TaVSe5 (Pm)

TaVSe5 was derived from TaNbO5 (Pm; itself made from Ta2O5 by substitution) by replacing O by Se, then replacing Nb by V.

GPAW relaxed the cell in PBE, with GPAW's PBE PAW data sets, plane waves to 550 eV, Gaussian smearing of 0.1 eV.

Computing times, on virtual CPUs of a shared server
Method | k-points | One run
PBE (GPAW) | 8×8×5 | 3.3 min on 8 CPUs
TPSS (VASP) | 8×8×5 | not given
One run is the wall time to compute the 7-atom cell from scratch, at fixed geometry with those k-points, plus any analysis of its bands, orbitals and charges, which differs between methods.

An atom moved by 1.0 Å as the cell relaxed, so its bonds may not be those that it was built with. The cell's proportions changed by 84% as it relaxed. A machine-learned potential finds that this structure, once disturbed, distorts and gains at least 145 meV per atom.

The crystal is monoclinic (Pm). Its primitive cell in fractional coordinates:
a, b, c = 7.365, 4.031, 7.942 Å; α, β, γ = 90°, 100.27°, 90°
Se 0.7989 0.5 0.8254
Se 0.2398 0.5 0.2025
Se 0.2736 0 0.8577
Se 0.6991 0 0.1495
Se 0.4987 0 0.5023
V 0.3958 0 0.1595
Ta 0.594 0 0.8032

Ta has 5 Se at 2.37 to 2.72 Å; V has 5 Se at 2.25 to 2.69 Å.

Band gap (eV): PBE gives 0.16
Formation energy (eV/atom): PBE gives −0.428
Volume per atom (Å³): PBE gives 33.14

Local-orbital PBEsol in the program SIESTA disagrees on the volume per atom, giving 28.00 Å³. The machine-learned potential PET-OMat-S has no result, as it relaxes the parent to another structure.

At 0 K, local-orbital PBEsol in the program SIESTA finds it unstable against strain.